Relaxed structures: HfMoCN

In HfMoCN, every Mo atom was replaced by Cr or W. Each began in the structure of HfMoCN, and the atoms and the lattice relaxed within its symmetry.

HfCrCN (P3m1), held on the lattice of HfMoCN, relaxed in PBEsol (VASP) (doubtful):
{"group": "P3m1", "cell": {"a": 2.969, "c": 5.731}, "sites": [["C", "1a", 0, 0, 0.0335], ["Cr", "1c", "2/3", "1/3", 0.2479], ["Hf", "1c", "2/3", "1/3", 0.7461], ["N", "1a", 0, 0, 0.4724]]}
